Computed properties of Nb4Mo3Ru (Pmmm)

The starting structure is a calculated one from the Alexandria database (agm005984012).

VASP relaxed the cell in r2SCAN, with PBE PAW potentials (Nb_sv, Mo_sv, Ru_pv), a 450 eV cutoff, Gaussian smearing of 0.1 eV. A copy was also relaxed with PBEsol (GPAW) and the machine-learned potential PET-OMat-S.

Computing times, on virtual CPUs of a shared Intel Xeon server
Method | k-points | One run
r2SCAN (VASP) | 11×8×4 | not given
r2SCAN (GPAW) | 11×8×4 | 5.5 min on 8 CPUs
PBEsol (GPAW) | 11×8×4 | 2.7 min on 6 CPUs
r2SCAN-L (VASP) | 11×8×4 | not given
revTPSS (VASP) | 11×8×4 | not given
PET-OMat-S | n/a | under 1 s on 1 CPU
One run is the wall time to compute the 8-atom cell from scratch, at fixed geometry with those k-points, plus any analysis of its bands, orbitals and charges, which differs between methods.

The density of states is a broadened average over interpolated bands, and can be 20% or more from the value at the Fermi level itself. The k-mesh alone can make changes of about 3% in the density of states, so its trend here is hardly resolved.

The crystal is orthorhombic (Pmmm). Its primitive cell in POSCAR format:
Nb4Mo3Ru
1.0
-3.1978 0 0
0 -4.5345 0
0 0 9.0786
Nb Mo Ru
4 3 1
Direct
0 0 0
0 0 0.5
0 0.5 0.2514
0 0.5 0.7486
0.5 0.5 0
0.5 0 0.2541
0.5 0 0.7459
0.5 0.5 0.5

Method | Formation energy (eV/atom) | Volume per atom (Å³) | Bulk modulus (GPa) | Density of states at E_F (states/eV per atom)
r2SCAN | −0.220 | 16.46 | n/a | 0.56
PBEsol | −0.190 | 16.05 | n/a | 0.59
PET-OMat-S | −0.164 | 16.72 | 217 | n/a

It has no band gap in r2SCAN, and the states at the Fermi level are mainly Mo d and Nb d.

At 0 K, PET-OMat-S finds no imaginary vibration in a supercell of 64 atoms.